Relaxed structures: MnRh2Sn

In MnRh2Sn, every Mn atom was replaced by Ni or Cu. Each began in the structure of MnRh2Sn, and the atoms and the lattice relaxed within its symmetry.

MnRh2Sn (Fm-3m), spin-polarized, relaxed in PBE (VASP):
{"group": "Fm-3m", "cell": {"a": 6.293}, "sites": [["Mn", "4a", 0, 0, 0], ["Rh", "8c", 0.25, 0.25, 0.25], ["Sn", "4b", 0, 0, 0.5]]}

MnRh2Sn (Fm-3m), spin-polarized, relaxed in PW91 (GPAW):
{"group": "Fm-3m", "cell": {"a": 6.303}, "sites": [["Mn", "4a", 0, 0, 0], ["Rh", "8c", 0.25, 0.25, 0.25], ["Sn", "4b", 0, 0, 0.5]]}

MnRh2Sn (Fm-3m), spin-polarized, relaxed in rSCAN (GPAW):
{"group": "Fm-3m", "cell": {"a": 6.268}, "sites": [["Mn", "4a", 0, 0, 0], ["Rh", "8c", 0.25, 0.25, 0.25], ["Sn", "4b", 0, 0, 0.5]]}

NiRh2Sn (Fm-3m), spin-polarized, relaxed in PBE (VASP):
{"group": "Fm-3m", "cell": {"a": 6.196}, "sites": [["Ni", "4a", 0, 0, 0], ["Rh", "8c", 0.25, 0.25, 0.25], ["Sn", "4b", 0, 0, 0.5]]}

NiRh2Sn (Fm-3m), spin-polarized, relaxed in rSCAN (GPAW):
{"group": "Fm-3m", "cell": {"a": 6.153}, "sites": [["Ni", "4a", 0, 0, 0], ["Rh", "8c", 0.25, 0.25, 0.25], ["Sn", "4b", 0, 0, 0.5]]}

CuRh2Sn (Fm-3m), relaxed in PBE (VASP):
{"group": "Fm-3m", "cell": {"a": 6.218}, "sites": [["Cu", "4a", 0, 0, 0], ["Rh", "8c", 0.25, 0.25, 0.25], ["Sn", "4b", 0, 0, 0.5]]}

CuRh2Sn (Fm-3m), relaxed in PW91 (GPAW):
{"group": "Fm-3m", "cell": {"a": 6.23}, "sites": [["Cu", "4a", 0, 0, 0], ["Rh", "8c", 0.25, 0.25, 0.25], ["Sn", "4b", 0, 0, 0.5]]}

CuRh2Sn (Fm-3m), relaxed in rSCAN (GPAW):
{"group": "Fm-3m", "cell": {"a": 6.171}, "sites": [["Cu", "4a", 0, 0, 0], ["Rh", "8c", 0.25, 0.25, 0.25], ["Sn", "4b", 0, 0, 0.5]]}
